Relaxed structures: Co4GaGe3

Biaxial strain was applied to Co4GaGe3 in the (11-20) plane. Positive strain is tensile. Indices refer to the conventional cell of the ordered crystal (R3). The atoms and the rest of the lattice relaxed, so that the only stress is the imposed one.

Co4GaGe3 (R3), -2% biaxial strain in the (11-20) plane, spin-polarized, relaxed in PBEsol (GPAW):
8
Lattice="3.1914 -0.0033 3.2848 0.0593 -4.4891 0.003 3.1881 0.001 -3.2816" pbc="T T T"
Co 3.169 -1.618 -2.38
Ge 2.669 -3.772 -1.607
Ge 4.779 -0.731 -0.61
Co 4.146 -2.904 0.025
Ga 2.195 -1.53 -0.004
Co 1.648 -3.856 0.755
Co 3.898 -0.615 1.615
Ge 3.251 -2.939 2.231

Co4GaGe3 (R3), -1% biaxial strain in the (11-20) plane, spin-polarized, relaxed in PBEsol (GPAW):
8
Lattice="3.2235 -0.0022 3.2535 0.0599 -4.5349 0.0015 3.2212 -0.0001 -3.2513" pbc="T T T"
Co 3.21 -1.639 -2.362
Ge 2.695 -3.811 -1.596
Ge 4.828 -0.742 -0.601
Co 4.186 -2.926 0.012
Ga 2.219 -1.548 -0.001
Co 1.656 -3.898 0.747
Co 3.942 -0.612 1.611
Ge 3.281 -2.971 2.204

Co4GaGe3 (R3), +1% biaxial strain in the (11-20) plane, spin-polarized, relaxed in PBEsol (GPAW):
8
Lattice="3.2858 -0.0003 3.1949 0.0611 -4.6265 -0.0013 3.2891 -0.0021 -3.1982" pbc="T T T"
Co 3.298 -1.681 -2.331
Ge 2.746 -3.888 -1.572
Ge 4.932 -0.768 -0.589
Co 4.266 -2.969 -0.011
Ga 2.267 -1.581 -0.002
Co 1.667 -3.983 0.734
Co 4.03 -0.605 1.598
Ge 3.336 -3.041 2.155

Co4GaGe3 (R3), +2% biaxial strain in the (11-20) plane, spin-polarized, relaxed in PBEsol (GPAW):
8
Lattice="3.3161 0.0005 3.1672 0.0617 -4.6723 -0.0025 3.3238 -0.0029 -3.1751" pbc="T T T"
Co 3.344 -1.703 -2.32
Ge 2.773 -3.925 -1.559
Ge 4.987 -0.782 -0.586
Co 4.307 -2.988 -0.021
Ga 2.29 -1.597 -0.005
Co 1.671 -4.026 0.729
Co 4.073 -0.6 1.589
Ge 3.361 -3.078 2.132

Co4GaGe3 (R3), +2% biaxial strain in the (11-20) plane, other dimensions held, spin-polarized, relaxed in PBEsol (GPAW):
8
Lattice="3.32 -0.0012 3.2237 0.0617 -4.6723 0 3.32 -0.0012 -3.2237" pbc="T T T"
Co 3.329 -1.708 -2.361
Ge 2.776 -3.921 -1.581
Ge 4.981 -0.779 -0.588
Co 4.297 -2.989 -0.009
Ga 2.286 -1.594 -0.001
Co 1.683 -4.032 0.755
Co 4.085 -0.601 1.614
Ge 3.369 -3.075 2.171
